Relaxed structures: WIr3

In WIr3, every Ir atom was replaced by Cu or Pd. Each began in the structure of WIr3, and the atoms and the lattice relaxed within its symmetry.

WIr3 (P63/mmc), relaxed in vdW-DF3-opt2 (Quantum ESPRESSO):
{"group": "P6_3/mmc", "cell": {"a": 5.52, "c": 4.403}, "sites": [["Ir", "6h", 0.1664, 0.3328, 0.75], ["W", "2c", "1/3", "2/3", 0.25]]}

WIr3 (P63/mmc), relaxed in LDA (GPAW):
{"group": "P6_3/mmc", "cell": {"a": 5.452, "c": 4.351}, "sites": [["Ir", "6h", 0.1663, 0.3325, 0.75], ["W", "2c", "1/3", "2/3", 0.25]]}

WCu3 (P63/mmc), unstable to distortion according to a learned potential, relaxed in r2SCAN (our DFT code):
{"group": "P6_3/mmc", "cell": {"a": 5.308, "c": 4.129}, "sites": [["Cu", "6h", 0.1635, 0.3269, 0.75], ["W", "2c", "1/3", "2/3", 0.25]]}

WCu3 (P63/mmc), unstable to distortion according to a learned potential, relaxed in PBEsol (our DFT code):
{"group": "P6_3/mmc", "cell": {"a": 5.288, "c": 4.115}, "sites": [["Cu", "6h", 0.1635, 0.3271, 0.75], ["W", "2c", "1/3", "2/3", 0.25]]}

WCu3 (P63/mmc), unstable to distortion according to a learned potential, relaxed in vdW-DF3-opt2 (Quantum ESPRESSO):
{"group": "P6_3/mmc", "cell": {"a": 5.312, "c": 4.129}, "sites": [["Cu", "6h", 0.1636, 0.3272, 0.75], ["W", "2c", "1/3", "2/3", 0.25]]}

WCu3 (P63/mmc), unstable to distortion according to a learned potential, relaxed in r2SCAN+SOC (our DFT code):
{"group": "P6_3/mmc", "cell": {"a": 5.308, "c": 4.128}, "sites": [["Cu", "6h", 0.1631, 0.3263, 0.75], ["W", "2c", "1/3", "2/3", 0.25]]}

WCu3 (P63/mmc), unstable to distortion according to a learned potential, relaxed in HSE06 (our DFT code):
{"group": "P6_3/mmc", "cell": {"a": 5.339, "c": 4.144}, "sites": [["Cu", "6h", 0.1644, 0.3288, 0.75], ["W", "2c", "1/3", "2/3", 0.25]]}

WPd3 (P63/mmc), relaxed in PBEsol (our DFT code):
{"group": "P6_3/mmc", "cell": {"a": 5.445, "c": 4.554}, "sites": [["Pd", "6h", 0.1706, 0.3412, 0.75], ["W", "2c", "1/3", "2/3", 0.25]]}

WPd3 (P63/mmc), relaxed in vdW-DF3-opt2 (Quantum ESPRESSO):
{"group": "P6_3/mmc", "cell": {"a": 5.483, "c": 4.585}, "sites": [["Pd", "6h", 0.1706, 0.3412, 0.75], ["W", "2c", "1/3", "2/3", 0.25]]}

WPd3 (P63/mmc), relaxed in LDA (GPAW):
{"group": "P6_3/mmc", "cell": {"a": 5.404, "c": 4.517}, "sites": [["Pd", "6h", 0.1705, 0.3409, 0.75], ["W", "2c", "1/3", "2/3", 0.25]]}

WPd3 (P63/mmc), relaxed in r2SCAN+SOC (our DFT code):
{"group": "P6_3/mmc", "cell": {"a": 5.473, "c": 4.587}, "sites": [["Pd", "6h", 0.1706, 0.3412, 0.75], ["W", "2c", "1/3", "2/3", 0.25]]}

WPd3 (P63/mmc), relaxed in HSE06 (our DFT code):
{"group": "P6_3/mmc", "cell": {"a": 5.454, "c": 4.577}, "sites": [["Pd", "6h", 0.1709, 0.3418, 0.75], ["W", "2c", "1/3", "2/3", 0.25]]}

WCu3 (P63/mmc), held on the lattice of WIr3, relaxed in r2SCAN (our DFT code):
{"group": "P6_3/mmc", "cell": {"a": 5.51, "c": 4.395}, "sites": [["Cu", "6h", 0.1689, 0.3379, 0.75], ["W", "2c", "1/3", "2/3", 0.25]]}

WCu3 (P63/mmc), held on the lattice of WIr3, relaxed in PBEsol (our DFT code):
{"group": "P6_3/mmc", "cell": {"a": 5.49, "c": 4.381}, "sites": [["Cu", "6h", 0.1688, 0.3376, 0.75], ["W", "2c", "1/3", "2/3", 0.25]]}

WCu3 (P63/mmc), held on the lattice of WIr3, relaxed in vdW-DF3-opt2 (Quantum ESPRESSO):
{"group": "P6_3/mmc", "cell": {"a": 5.52, "c": 4.403}, "sites": [["Cu", "6h", 0.169, 0.3379, 0.75], ["W", "2c", "1/3", "2/3", 0.25]]}

WCu3 (P63/mmc), held on the lattice of WIr3, relaxed in r2SCAN+SOC (our DFT code):
{"group": "P6_3/mmc", "cell": {"a": 5.51, "c": 4.394}, "sites": [["Cu", "6h", 0.1683, 0.3366, 0.75], ["W", "2c", "1/3", "2/3", 0.25]]}

WCu3 (P63/mmc), held on the lattice of WIr3, relaxed in HSE06 (our DFT code):
{"group": "P6_3/mmc", "cell": {"a": 5.482, "c": 4.378}, "sites": [["Cu", "6h", 0.1684, 0.3368, 0.75], ["W", "2c", "1/3", "2/3", 0.25]]}
